Relaxed structures: Ba2TiSnO6

In Ba2TiSnO6, every Ba atom was replaced by Sr or Pb. Each began in the structure of Ba2TiSnO6, and the atoms and the lattice relaxed within its symmetry.

Ba2TiSnO6 (Pmm2), relaxed in HSE06 (our DFT code):
{"group": "Pmm2", "cell": {"a": 4.051, "b": 8.054, "c": 4.122}, "sites": [["Ba", "2g", 0, 0.2443, 0.0044], ["O", "1a", 0, 0, 0.4895], ["O", "1b", 0, 0.5, 0.4966], ["O", "1c", 0.5, 0, 0.9666], ["O", "1d", 0.5, 0.5, 0.9956], ["O", "2h", 0.5, 0.2413, 0.488], ["Sn", "1d", 0.5, 0.5, 0.4968], ["Ti", "1c", 0.5, 0, 0.5299]]}

Sr2TiSnO6 (Pmm2), unstable to distortion according to a learned potential, relaxed in HSE06 (our DFT code):
{"group": "Pmm2", "cell": {"a": 3.981, "b": 7.919, "c": 4.014}, "sites": [["O", "1a", 0, 0, 0.4878], ["O", "1b", 0, 0.5, 0.4902], ["O", "1c", 0.5, 0, 0.9795], ["O", "1d", 0.5, 0.5, 0.9936], ["O", "2h", 0.5, 0.2412, 0.4836], ["Sn", "1d", 0.5, 0.5, 0.4956], ["Sr", "2g", 0, 0.2415, 0.0119], ["Ti", "1c", 0.5, 0, 0.5222]]}

Pb2TiSnO6 (Pmm2), unstable to distortion according to a learned potential, relaxed in HSE06 (our DFT code):
{"group": "Pmm2", "cell": {"a": 3.994, "b": 7.925, "c": 4.179}, "sites": [["O", "1a", 0, 0, 0.4514], ["O", "1b", 0, 0.5, 0.4517], ["O", "1c", 0.5, 0, 0.9521], ["O", "1d", 0.5, 0.5, 0.9928], ["O", "2h", 0.5, 0.2416, 0.4516], ["Pb", "2g", 0, 0.2445, 0.0796], ["Sn", "1d", 0.5, 0.5, 0.5132], ["Ti", "1c", 0.5, 0, 0.5362]]}

Pb2TiSnO6 (Pmm2), unstable to distortion according to a learned potential, relaxed in LDA+U (VASP):
{"group": "Pmm2", "cell": {"a": 3.977, "b": 7.921, "c": 4.065}, "sites": [["O", "1a", 0, 0, 0.4588], ["O", "1b", 0, 0.5, 0.447], ["O", "1c", 0.5, 0, 0.9766], ["O", "1d", 0.5, 0.5, 0.9957], ["O", "2h", 0.5, 0.2421, 0.4555], ["Pb", "2g", 0, 0.2432, 0.0688], ["Sn", "1d", 0.5, 0.5, 0.5083], ["Ti", "1c", 0.5, 0, 0.5248]]}

Pb2TiSnO6 (Pmm2), held on the lattice of Ba2TiSnO6, relaxed in HSE06 (our DFT code):
{"group": "Pmm2", "cell": {"a": 4.051, "b": 8.053, "c": 4.122}, "sites": [["O", "1a", 0, 0, 0.4511], ["O", "1b", 0, 0.5, 0.4539], ["O", "1c", 0.5, 0, 0.9532], ["O", "1d", 0.5, 0.5, 0.9923], ["O", "2h", 0.5, 0.2412, 0.4526], ["Pb", "2g", 0, 0.2439, 0.0826], ["Sn", "1d", 0.5, 0.5, 0.5068], ["Ti", "1c", 0.5, 0, 0.5321]]}

Pb2TiSnO6 (Pmm2), held on the lattice of Ba2TiSnO6, relaxed in PBEsol (our DFT code):
{"group": "Pmm2", "cell": {"a": 4.049, "b": 8.051, "c": 4.1}, "sites": [["O", "1a", 0, 0, 0.4553], ["O", "1b", 0, 0.5, 0.4501], ["O", "1c", 0.5, 0, 0.9617], ["O", "1d", 0.5, 0.5, 0.9934], ["O", "2h", 0.5, 0.2407, 0.4546], ["Pb", "2g", 0, 0.2426, 0.0765], ["Sn", "1d", 0.5, 0.5, 0.5059], ["Ti", "1c", 0.5, 0, 0.5312]]}

Pb2TiSnO6 (Pmm2), held on the lattice of Ba2TiSnO6, relaxed in r2SCAN (our DFT code):
{"group": "Pmm2", "cell": {"a": 4.064, "b": 8.085, "c": 4.125}, "sites": [["O", "1a", 0, 0, 0.4523], ["O", "1b", 0, 0.5, 0.4535], ["O", "1c", 0.5, 0, 0.9569], ["O", "1d", 0.5, 0.5, 0.9926], ["O", "2h", 0.5, 0.2415, 0.4537], ["Pb", "2g", 0, 0.2435, 0.0799], ["Sn", "1d", 0.5, 0.5, 0.5059], ["Ti", "1c", 0.5, 0, 0.5313]]}

Pb2TiSnO6 (Pmm2), held on the lattice of Ba2TiSnO6, relaxed in LDA+U (VASP):
{"group": "Pmm2", "cell": {"a": 4.036, "b": 8.045, "c": 4.035}, "sites": [["O", "1a", 0, 0, 0.4476], ["O", "1b", 0, 0.5, 0.4578], ["O", "1c", 0.5, 0, 0.994], ["O", "1d", 0.5, 0.5, 0.9757], ["O", "2h", 0.5, 0.2582, 0.4554], ["Pb", "2g", 0, 0.2572, 0.0742], ["Sn", "1c", 0.5, 0, 0.5042], ["Ti", "1d", 0.5, 0.5, 0.5213]]}
